Relaxed structures: Cd4SnSiO8

In Cd4SnSiO8, every Cd atom was replaced by Mg, Cu or Zn. Each began in the structure of Cd4SnSiO8, and the atoms and the lattice relaxed within its symmetry.

Zn4SnSiO8 (C2/m), held on the lattice of Cd4SnSiO8, relaxed in PBEsol (VASP):
{"group": "C2/m", "cell": {"a": 11.181, "b": 6.269, "c": 6.183, "beta": 123.06}, "sites": [["O", "4i", 0.2052, 0.5, 0.2159], ["O", "4i", 0.2257, 0.5, 0.6974], ["O", "8j", 0.0037, 0.2918, 0.7799], ["Si", "2b", 0, 0.5, 0], ["Sn", "2d", 0, 0.5, 0.5], ["Zn", "4f", 0.25, 0.25, 0.5], ["Zn", "4i", 0.1624, 0, 0.92]]}
